Relaxed structures: Mn6Co5Pt

One point defect at a time was put into Mn6Co5Pt: Mn vacancy (next to 7 Co, 6 Mn and 1 Pt); Co vacancy (site 1 of 3); Co vacancy (site 2 of 3). The perfect cell has 24 atoms. Its lattice was held, and the atoms relaxed.

Mn6Co5Pt (Immm), spin-polarized, relaxed in PBEsol:
{"group": "Immm", "cell": {"a": 4.043, "b": 5.738, "c": 12.109}, "sites": [["Co", "2b", 0, 0.5, 0.5], ["Co", "4i", 0, 0, 0.1677], ["Co", "4j", 0, 0.5, 0.1651], ["Mn", "4g", 0, 0.2355, 0], ["Mn", "8l", 0, 0.2571, 0.3284], ["Pt", "2c", 0, 0, 0.5]]}

A neutral Mn vacancy (next to 7 Co, 6 Mn and 1 Pt) in Mn6Co5Pt (Immm), 24-atom cell, spin-polarized, relaxed in PBEsol:
23
Lattice="-2.0217 -2.869 6.0544 2.0217 2.869 6.0544 -4.0434 5.7381 0" pbc="T T T"
Co -0.003 0.007 2.027
Mn -2.058 1.417 2.084
Mn -2.024 4.341 2.079
Mn -0.001 1.469 3.975
Co -2.011 2.873 4.024
Mn -4.043 4.225 3.983
Co -2.013 0.002 4.051
Co -2.034 5.719 4.059
Mn -2.024 -1.52 6.034
Mn -2.039 1.529 6.043
Mn -2.005 7.251 6.042
Pt -0.004 0.004 6.066
Co -4.047 2.875 6.077
Co 0.002 2.863 6.06
Mn -2.021 4.22 6.059
Co -2.017 -0.006 8.045
Co -2.025 5.753 8.046
Co -2.016 2.861 8.081
Mn 0.003 1.477 8.158
Mn -4.003 4.259 8.164
Mn -2.023 1.4 10.026
Co -0.009 -0.009 10.083
Pt -2.019 2.895 12.062

A neutral Mn vacancy (next to 7 Co, 6 Mn and 1 Pt) in Mn6Co5Pt (Immm), 24-atom cell, spin-polarized, relaxed in r2SCAN:
23
Lattice="-2.045 -2.8997 6.1266 2.045 2.8997 6.1266 -4.0899 5.7994 0" pbc="T T T"
Mn -2.002 1.431 2.014
Co -0.006 -0.001 2.056
Mn -2.044 4.389 2.099
Mn -0.001 1.489 4.016
Mn -4.089 4.346 4.042
Co -2.156 0.101 4.099
Co -2.168 2.8 4.057
Co -1.937 5.88 4.101
Mn -2.037 -1.542 6.085
Pt 0.002 0.019 6.122
Co -4.089 2.894 6.094
Co 0.003 2.883 6.112
Mn -2.049 4.261 6.115
Mn -2.044 1.544 6.191
Mn -2.04 7.328 6.182
Co -2.035 0.003 8.14
Mn -4.135 4.298 8.164
Co -2.057 5.719 8.25
Mn -0.002 1.496 8.253
Co -2.045 2.994 8.297
Mn -2.047 1.349 10.161
Co -3.968 5.689 10.185
Pt -2.042 2.932 12.177

A neutral Co vacancy (site 1 of 3) in Mn6Co5Pt (Immm), 24-atom cell, spin-polarized, relaxed in PBEsol:
{"group": "C2/m", "cell": {"a": 7.02, "b": 12.109, "c": 7.02, "beta": 109.66}, "sites": [["Co", "2d", 0, 0.5, 0.5], ["Co", "4g", 0, 0.3348, 0], ["Co", "4h", 0, 0.1634, 0.5], ["Co", "8j", 0.2464, 0.3296, 0.7476], ["Mn", "4i", 0.1267, 0, 0.3537], ["Mn", "4i", 0.1447, 0.5, 0.8741], ["Mn", "8j", 0.1186, 0.1674, 0.8823], ["Mn", "8j", 0.1207, 0.3279, 0.3788], ["Pt", "4i", 0.2453, 0.5, 0.2551]]}

A neutral Co vacancy (site 1 of 3) in Mn6Co5Pt (Immm), 24-atom cell, spin-polarized, relaxed in r2SCAN:
{"group": "C2/m", "cell": {"a": 7.097, "b": 12.253, "c": 7.097, "beta": 109.61}, "sites": [["Co", "2d", 0, 0.5, 0.5], ["Co", "4g", 0, 0.3355, 0], ["Co", "4h", 0, 0.1635, 0.5], ["Co", "8j", 0.2468, 0.3302, 0.7469], ["Mn", "4i", 0.127, 0, 0.3562], ["Mn", "4i", 0.1428, 0.5, 0.8729], ["Mn", "8j", 0.12, 0.1693, 0.8812], ["Mn", "8j", 0.1207, 0.3279, 0.3785], ["Pt", "4i", 0.2458, 0.5, 0.2543]]}

A neutral Co vacancy (site 2 of 3) in Mn6Co5Pt (Immm), 24-atom cell, spin-polarized, relaxed in PBEsol:
23
Lattice="-2.0217 -2.869 6.0544 2.0217 2.869 6.0544 -4.0434 5.7381 0" pbc="T T T"
Co 0 0 2.027
Mn -2.077 1.363 2.076
Mn -1.966 4.375 2.076
Mn -0.002 1.476 3.977
Co -2.022 2.869 4.034
Mn -4.042 4.262 3.977
Co -1.993 0.01 4.087
Co -2.051 5.728 4.087
Mn -2.021 -1.521 6.046
Co -4.064 2.86 6.014
Co 0.021 2.878 6.014
Mn -2.022 7.259 6.046
Pt 0 0 6.081
Mn -2.022 1.557 6.141
Mn -2.022 4.182 6.141
Co -2.021 -0.048 8.054
Mn -0.06 1.53 8.131
Mn -3.983 4.208 8.131
Co -2.023 5.786 8.054
Mn -2.025 1.446 9.962
Mn -2.018 4.292 9.962
Co 0 0 10.051
Pt -2.022 2.869 12.104

A neutral Co vacancy (site 2 of 3) in Mn6Co5Pt (Immm), 24-atom cell, spin-polarized, relaxed in r2SCAN:
23
Lattice="-2.045 -2.8997 6.1266 2.045 2.8997 6.1266 -4.0899 5.7994 0" pbc="T T T"
Co 0 0 2.049
Mn -2.097 1.38 2.101
Mn -1.993 4.42 2.101
Mn -0.003 1.494 4.021
Mn -4.086 4.306 4.021
Co -2.012 0.006 4.137
Co -2.045 2.9 4.084
Co -2.077 5.794 4.137
Mn -2.047 -1.537 6.119
Pt 0 0 6.146
Co -4.115 2.896 6.089
Co 0.025 2.904 6.089
Mn -2.043 7.336 6.119
Mn -2.047 1.573 6.204
Mn -2.043 4.227 6.204
Co -2.044 -0.049 8.147
Co -2.046 5.848 8.147
Mn -0.057 1.538 8.229
Mn -4.033 4.261 8.229
Mn -2.05 1.457 10.09
Mn -2.04 4.342 10.09
Co 0 0 10.18
Pt -2.045 2.9 12.25
